Relaxed structures: AlCu

The amount of Sn in AlCu was varied, by putting it in place of one Al atom (next to 6 Al and 6 Cu) in cells of 30, 20 and 10 atoms. In each cell the atoms and the lattice relaxed.

Sn substituting for Al (next to 6 Al and 6 Cu) in AlCu (C2/m), 6.67% Sn, relaxed in r2SCAN:
{"group": "C2/m", "cell": {"a": 12.053, "b": 12.256, "c": 6.917, "beta": 124.8}, "sites": [["Al", "4h", 0, 0.1672, 0.5], ["Al", "4i", 0.1253, 0.5, 0.2305], ["Al", "4i", 0.1529, 0, 0.8468], ["Al", "8j", 0.1199, 0.1663, 0.2378], ["Al", "8j", 0.1554, 0.3291, 0.8496], ["Cu", "2a", 0, 0, 0], ["Cu", "4g", 0, 0.3331, 0], ["Cu", "4i", 0.1095, 0, 0.4473], ["Cu", "4i", 0.2491, 0, 0.2652], ["Cu", "8j", 0.1167, 0.3297, 0.4455], ["Cu", "8j", 0.2423, 0.1664, 0.729], ["Sn", "2d", 0, 0.5, 0.5]]}

Sn substituting for Al (next to 6 Al and 6 Cu) in AlCu (C2/m), 6.67% Sn, relaxed in PBEsol:
{"group": "C2/m", "cell": {"a": 12.036, "b": 12.239, "c": 6.892, "beta": 124.79}, "sites": [["Al", "4h", 0, 0.1671, 0.5], ["Al", "4i", 0.1254, 0.5, 0.2296], ["Al", "4i", 0.1529, 0, 0.8482], ["Al", "8j", 0.1201, 0.1663, 0.2367], ["Al", "8j", 0.1549, 0.3291, 0.8503], ["Cu", "2a", 0, 0, 0], ["Cu", "4g", 0, 0.3332, 0], ["Cu", "4i", 0.1098, 0, 0.4478], ["Cu", "4i", 0.2495, 0, 0.2679], ["Cu", "8j", 0.1169, 0.3298, 0.446], ["Cu", "8j", 0.2419, 0.1664, 0.727], ["Sn", "2d", 0, 0.5, 0.5]]}

Sn substituting for Al (next to 6 Al and 6 Cu) in AlCu (C2/m), 10% Sn, relaxed in r2SCAN:
20
Lattice="6.0555 -2.048 0.0067 2.0893 2.0574 5.691 -3.9708 -4.1005 5.6775" pbc="T T T"
Cu 0 0 0
Cu 1.978 -0.012 1.502
Cu 5.681 -2.105 2.538
Al -1.985 -2.05 2.839
Sn 4.072 0.005 2.849
Cu 2.443 -2.098 3.15
Cu 0.041 -2.05 4.146
Al 1.555 -4.089 4.362
Al 1.501 -0.001 4.372
Al -1.472 -4.026 4.827
Al 4.547 -2.113 4.826
Cu 2.087 -2.046 5.688
Al -0.373 -1.978 6.55
Al 5.646 -0.065 6.548
Al 2.673 -4.09 7.004
Al 2.619 -0.002 7.013
Cu 4.133 -2.041 7.23
Cu 1.731 -1.993 8.225
Cu -1.507 -1.986 8.838
Cu 2.196 -4.079 9.873

Sn substituting for Al (next to 6 Al and 6 Cu) in AlCu (C2/m), 10% Sn, relaxed in PBEsol:
20
Lattice="6.0445 -2.0433 0.0118 2.0909 2.0542 5.674 -3.9604 -4.0958 5.6562" pbc="T T T"
Cu 0 0 0
Cu 1.969 -0.013 1.514
Cu 5.674 -2.1 2.538
Al -1.98 -2.048 2.828
Sn 4.068 0.005 2.843
Cu 2.438 -2.094 3.138
Cu 0.047 -2.048 4.122
Al 1.549 -4.083 4.356
Al 1.497 -0.001 4.363
Al -1.476 -4.019 4.817
Al 4.531 -2.11 4.817
Cu 2.087 -2.042 5.671
Al -0.356 -1.975 6.525
Al 5.651 -0.066 6.525
Al 2.678 -4.084 6.979
Al 2.626 -0.002 6.986
Cu 4.128 -2.037 7.22
Cu 1.737 -1.991 8.204
Cu -1.499 -1.985 8.804
Cu 2.206 -4.072 9.828

Sn substituting for Al (next to 6 Al and 6 Cu) in AlCu (C2/m), 20% Sn, relaxed in r2SCAN:
10
Lattice="0 -4.1145 0 -6.1042 2.0572 -0.0097 -2.1053 -2.0572 -5.8117" pbc="T T T"
Al -4.617 -2.057 -4.933
Al -7.639 -2.057 -4.529
Cu -6.189 0 -4.338
Cu -2.341 -2.057 -3.195
Sn -4.105 0 -2.911
Cu -5.868 -2.057 -2.626
Cu -2.02 -4.114 -1.483
Al -0.57 -2.057 -1.292
Al -3.593 -2.057 -0.888
Cu 0 0 0

Sn substituting for Al (next to 6 Al and 6 Cu) in AlCu (C2/m), 20% Sn, relaxed in PBEsol:
10
Lattice="0 -4.1112 0 -6.1016 2.0556 -0.0181 -2.1124 -2.0556 -5.7815" pbc="T T T"
Al -4.61 -2.056 -4.917
Al -7.634 -2.056 -4.513
Cu -6.2 0 -4.302
Cu -2.354 -2.056 -3.181
Sn -4.107 0 -2.9
Cu -5.86 -2.056 -2.618
Cu -2.014 -4.111 -1.498
Al -0.58 -2.056 -1.287
Al -3.604 -2.056 -0.883
Cu 0 0 0
